Trigonal Sr3Zn6Sb5As from first principles

This crystal was modelled from SrZn2Sb2 (P-3m1) by replacing 16.7% of the Sb by As in an ordered pattern.

Method
Structure relaxed by PBEsol in the program VASP. Relaxed separately: the machine-learned potential PET-OMAD-S.

Computing times, on virtual CPUs of a shared server
Method | k-points | Work | Runs | Total CPU time
PBEsol (VASP) | 4×5×5 | 5 cells of 15 atoms, relaxed | 44 | 5.8 h
PET-OMAD-S | n/a | 5 cells of 15 atoms, relaxed, some with phonons and elastic constants | 126 | 1.1 min
This crystal was computed as one of a series. A total includes any relaxation, mostly from another method's geometry, and further runs for band edges, spin states, other properties or references, whose cells and meshes can differ.

The density of states is a broadened average over interpolated bands, and can be 20% or more from the value at the Fermi level itself.

Structure
Trigonal, P31m (No. 157), with a = 7.681 Å, c = 7.538 Å
Zn 3c (0, 0.3153, 0.362), 1a (0, 0, 0.611), 2b (1/3, 2/3, 0.641)
Sr 3c (0, 0.6713, 0.006)
As 1a (0, 0, 0.263)
Sb 2b (1/3, 2/3, 0.275), 3c (0, 0.3302, 0.730)

Properties
Method | Formation energy (eV/atom) | Volume per atom (Å³) | Bulk modulus (GPa) | Density of states within 0.4 eV of E_F (states/eV per atom)
PBEsol | −0.489 | 25.67 | n/a | 0.06
PET-OMAD-S | −0.499 | 25.55 | 48 | n/a

It has no band gap in PBEsol.

Stability
At 0 K, PET-OMAD-S finds no imaginary vibration at the zone centre. Its PBEsol energy of mixing from SrZn2Sb2 and SrZn2As2 in the P-3m1 structure is +6 meV/atom.